Relaxed structures: CaBi2O6

Biaxial strain was applied to CaBi2O6 in the (10-10) plane. Positive strain is tensile. Indices refer to the conventional cell of the ordered crystal (P-31m). The atoms and the rest of the lattice relaxed, so that the only stress is the imposed one.

CaBi2O6 (P-31m), relaxed in HSE06 (VASP):
{"group": "P-31m", "cell": {"a": 5.513, "c": 5.045}, "sites": [["Bi", "2d", "1/3", "2/3", 0.5], ["Ca", "1a", 0, 0, 0], ["O", "6k", 0, 0.3613, 0.2756]]}

CaBi2O6 (P-31m), -1% biaxial strain in the (10-10) plane, relaxed in HSE06 (VASP):
{"group": "C2/m", "cell": {"a": 5.458, "b": 9.623, "c": 4.995, "beta": 90.0}, "sites": [["Bi", "4h", 0, 0.3342, 0.5], ["Ca", "2a", 0, 0, 0], ["O", "4i", 0.1394, 0.5, 0.7258], ["O", "8j", 0.1796, 0.181, 0.7262]]}

CaBi2O6 (P-31m), -1% biaxial strain in the (10-10) plane, relaxed in PBEsol (VASP):
{"group": "C2/m", "cell": {"a": 5.488, "b": 9.681, "c": 4.938, "beta": 90.0}, "sites": [["Bi", "4h", 0, 0.3342, 0.5], ["Ca", "2a", 0, 0, 0], ["O", "4i", 0.1411, 0.5, 0.7329], ["O", "8j", 0.1784, 0.1801, 0.7333]]}

CaBi2O6 (P-31m), -1% biaxial strain in the (10-10) plane, relaxed in r2SCAN (VASP):
{"group": "C2/m", "cell": {"a": 5.494, "b": 9.689, "c": 4.954, "beta": 90.0}, "sites": [["Bi", "4h", 0, 0.3342, 0.5], ["Ca", "2a", 0, 0, 0], ["O", "4i", 0.1404, 0.5, 0.7305], ["O", "8j", 0.1788, 0.1804, 0.7309]]}

CaBi2O6 (P-31m), -0.5% biaxial strain in the (10-10) plane, relaxed in HSE06 (VASP):
{"group": "C2/m", "cell": {"a": 5.486, "b": 9.586, "c": 5.021, "beta": 90.0}, "sites": [["Bi", "4h", 0, 0.3338, 0.5], ["Ca", "2a", 0, 0, 0], ["O", "4i", 0.1391, 0.5, 0.7251], ["O", "8j", 0.1801, 0.1808, 0.7253]]}

CaBi2O6 (P-31m), -0.5% biaxial strain in the (10-10) plane, relaxed in PBEsol (VASP):
{"group": "C2/m", "cell": {"a": 5.516, "b": 9.641, "c": 4.963, "beta": 90.0}, "sites": [["Bi", "4h", 0, 0.3338, 0.5], ["Ca", "2a", 0, 0, 0], ["O", "4i", 0.1409, 0.5, 0.7322], ["O", "8j", 0.179, 0.1799, 0.7324]]}

CaBi2O6 (P-31m), -0.5% biaxial strain in the (10-10) plane, relaxed in r2SCAN (VASP):
{"group": "C2/m", "cell": {"a": 5.521, "b": 9.65, "c": 4.979, "beta": 90.0}, "sites": [["Bi", "4h", 0, 0.3338, 0.5], ["Ca", "2a", 0, 0, 0], ["O", "4i", 0.1402, 0.5, 0.7298], ["O", "8j", 0.1794, 0.1802, 0.73]]}

CaBi2O6 (P-31m), +0.5% biaxial strain in the (10-10) plane, relaxed in HSE06 (VASP):
{"group": "C2/m", "cell": {"a": 5.541, "b": 9.513, "c": 5.071, "beta": 90.0}, "sites": [["Bi", "4h", 0, 0.3329, 0.5], ["Ca", "2a", 0, 0, 0], ["O", "4i", 0.1382, 0.5, 0.2763], ["O", "8j", 0.1811, 0.1805, 0.2766]]}

CaBi2O6 (P-31m), +0.5% biaxial strain in the (10-10) plane, relaxed in PBEsol (VASP):
{"group": "C2/m", "cell": {"a": 5.572, "b": 9.564, "c": 5.012, "beta": 90.0}, "sites": [["Bi", "4h", 0, 0.3329, 0.5], ["Ca", "2a", 0, 0, 0], ["O", "4i", 0.1404, 0.5, 0.2692], ["O", "8j", 0.1803, 0.1794, 0.2694]]}

CaBi2O6 (P-31m), +0.5% biaxial strain in the (10-10) plane, relaxed in r2SCAN (VASP):
{"group": "C2/m", "cell": {"a": 5.577, "b": 9.574, "c": 5.029, "beta": 90.0}, "sites": [["Bi", "4h", 0, 0.3329, 0.5], ["Ca", "2a", 0, 0, 0], ["O", "4i", 0.1397, 0.5, 0.2716], ["O", "8j", 0.1806, 0.1798, 0.2718]]}

CaBi2O6 (P-31m), +1% biaxial strain in the (10-10) plane, relaxed in HSE06 (VASP):
{"group": "C2/m", "cell": {"a": 5.568, "b": 9.478, "c": 5.096, "beta": 90.0}, "sites": [["Bi", "4h", 0, 0.3324, 0.5], ["Ca", "2a", 0, 0, 0], ["O", "4i", 0.1377, 0.5, 0.277], ["O", "8j", 0.1816, 0.1803, 0.2775]]}

CaBi2O6 (P-31m), +1% biaxial strain in the (10-10) plane, relaxed in PBEsol (VASP):
{"group": "C2/m", "cell": {"a": 5.599, "b": 9.527, "c": 5.037, "beta": 90.0}, "sites": [["Bi", "4h", 0, 0.3324, 0.5], ["Ca", "2a", 0, 0, 0], ["O", "4i", 0.14, 0.5, 0.7301], ["O", "8j", 0.1808, 0.1792, 0.7297]]}

CaBi2O6 (P-31m), +1% biaxial strain in the (10-10) plane, relaxed in r2SCAN (VASP):
{"group": "C2/m", "cell": {"a": 5.605, "b": 9.537, "c": 5.054, "beta": 90.0}, "sites": [["Bi", "4h", 0, 0.3324, 0.5], ["Ca", "2a", 0, 0, 0], ["O", "4i", 0.1393, 0.5, 0.2723], ["O", "8j", 0.1811, 0.1796, 0.2727]]}

CaBi2O6 (P-31m), +1% biaxial strain in the (10-10) plane, other dimensions held, relaxed in HSE06 (VASP):
{"group": "C2/m", "cell": {"a": 5.568, "b": 9.549, "c": 5.096, "beta": 90.0}, "sites": [["Bi", "4h", 0, 0.3328, 0.5], ["Ca", "2a", 0, 0, 0], ["O", "4i", 0.1376, 0.5, 0.2776], ["O", "8j", 0.1814, 0.1807, 0.2779]]}

CaBi2O6 (P-31m), +1% biaxial strain in the (10-10) plane, other dimensions held, relaxed in PBEsol (VASP):
{"group": "C2/m", "cell": {"a": 5.599, "b": 9.602, "c": 5.037, "beta": 90.0}, "sites": [["Bi", "4h", 0, 0.3328, 0.5], ["Ca", "2a", 0, 0, 0], ["O", "4i", 0.1398, 0.5, 0.7295], ["O", "8j", 0.1805, 0.1796, 0.7292]]}

CaBi2O6 (P-31m), +1% biaxial strain in the (10-10) plane, other dimensions held, relaxed in r2SCAN (VASP):
{"group": "C2/m", "cell": {"a": 5.605, "b": 9.611, "c": 5.054, "beta": 90.0}, "sites": [["Bi", "4h", 0, 0.3328, 0.5], ["Ca", "2a", 0, 0, 0], ["O", "4i", 0.1391, 0.5, 0.2729], ["O", "8j", 0.1808, 0.18, 0.2731]]}
